Crystal record: MgSc3In2 (P-3m1)

The starting structure is a calculated one from the Alexandria database (agm005797852).

Method
The geometry is from r2SCAN (our DFT code, 500 eV cutoff) under symmetry constraints. Single-point runs followed with the hybrid HSE06 (our DFT code). Values from PBEsol (our DFT code) and the machine-learned potential PET-OMAD-S follow a separate relaxation.

Computing times, on virtual CPUs of a shared Intel Xeon server
Method | k-points | One run
r2SCAN (our DFT code) | 8×8×3 | 2.2 min on 1 CPU
r2SCAN (VASP) | 8×8×3 | not given
PBEsol (our DFT code) | 8×8×3 | 58 s on 1 CPU
r2SCAN+D3(BJ) (our DFT code) | 8×8×3 | 63 s on 1 CPU
HSE06 (our DFT code) | 8×8×3 | 86 s on 8 CPUs
HISS (our DFT code) | 8×8×3 | 88 s on 8 CPUs
PET-OMAD-S | n/a | under 1 s on 1 CPU
One run is the wall time to compute the 12-atom cell from scratch, at fixed geometry with those k-points, plus any analysis of its bands, orbitals and charges, which differs between methods.

HSE06 tends to make a metal's bands too wide and its moments too large, so a GGA is often nearer to measurement. The density of states is a broadened average over interpolated bands, and can be 20% or more from the value at the Fermi level itself.

Properties
Property | r2SCAN | HSE06 | PBEsol | PET-OMAD-S
Formation energy (eV/atom) | −0.433 | n/a | −0.391 | −0.387
Volume per atom (Å³) | 22.33 | n/a | 21.66 | 21.69
Bulk modulus (GPa) | n/a | n/a | 68 | 63
Density of states within 0.4 eV of E_F (states/eV per atom) | 0.68 | 0.53 | 0.74 | n/a
Shear modulus (GPa) | n/a | n/a | 30 | 27
Debye temperature from elasticity (K) | n/a | n/a | 295 | 278
Highest phonon at Γ (cm⁻¹) | n/a | n/a | 264 | 256

It has no band gap in r2SCAN, and the states at the Fermi level are mainly Sc d. It has none in HSE06 or HISS either.

Stability
At 0 K, PBEsol finds no imaginary vibration at the zone centre.

Structure
data_MgSc3In2
_symmetry_space_group_name_H-M 'P-3m1'
_symmetry_Int_Tables_number 164
_cell_length_a 5.013
_cell_length_b 5.013
_cell_length_c 12.312
_cell_angle_alpha 90
_cell_angle_beta 90
_cell_angle_gamma 120
loop_
_atom_site_label
_atom_site_fract_x
_atom_site_fract_y
_atom_site_fract_z
Mg1 0.3333 0.6667 0.3312
Sc1 0 0 0.2486
Sc2 0.3333 0.6667 0.0798
Sc3 0.6667 0.3333 0.4199
In1 0 0 0
In2 0 0 0.5
In3 0.6667 0.3333 0.1771